ScGa2Al3 (P-4m2)

ScGa2Al3 was modelled from HfGa2Al3 (P-4m2) by replacing Hf by Sc.

Structure relaxed by r2SCAN in our DFT code. Relaxed separately: the machine-learned potential SevenNet-0, TM (VASP) and LDA (GPAW).

Computing times, on virtual CPUs of a shared AMD EPYC server
Method | k-points | One run
r2SCAN (our DFT code) | 9×9×6 | 41 s on 1 CPU
LDA (GPAW) | 9×9×6 | not given
r2SCAN+SOC (our DFT code) | 9×9×6 | 94 s on 1 CPU
TM (VASP) | 9×9×6 | not given
HSE06 (our DFT code) | 7×7×5 | 65 s on 2 CPUs
HISS (our DFT code) | 7×7×5 | 63 s on 2 CPUs
SevenNet-0 | n/a | under 1 s on 1 CPU
One run is the wall time to compute the 6-atom cell from scratch, at fixed geometry with those k-points, plus any analysis of its bands, orbitals and charges, which differs between methods.

TM is Tao and Mo's meta-GGA, which comes from an expansion of the density matrix. The density of states is a broadened average over interpolated bands, and can be 20% or more from the value at the Fermi level itself.

The crystal is tetragonal (P-4m2). Its primitive cell in fractional coordinates:
a, b, c = 4.066, 4.066, 6.537 Å; α, β, γ = 90°, 90°, 90°
Al 0.5 0.5 0
Al 0 0.5 0.6787
Al 0.5 0 0.3213
Ga 0 0.5 0.2919
Ga 0.5 0 0.7081
Sc 0 0 0

At 0 K, r2SCAN finds no imaginary vibration at the zone centre, though PBEsol in our DFT code finds it unstable against strain.

Property | Method and value
Formation energy (eV/atom) | r2SCAN gives −0.245, SevenNet-0 gives −0.254, TM gives −0.224
Volume per atom (Å³) | r2SCAN gives 18.01, SevenNet-0 gives 18.40, TM gives 17.48, LDA gives 17.35
Density of states at E_F (states/eV per atom) | r2SCAN gives 0.44, TM gives 0.50, LDA gives 0.48
Highest phonon at Γ (cm⁻¹) | r2SCAN gives 330, SevenNet-0 gives 278

It has no band gap in r2SCAN, and the states at the Fermi level are mainly Sc d, Al p and Ga p. It has none in HSE06 or HISS either.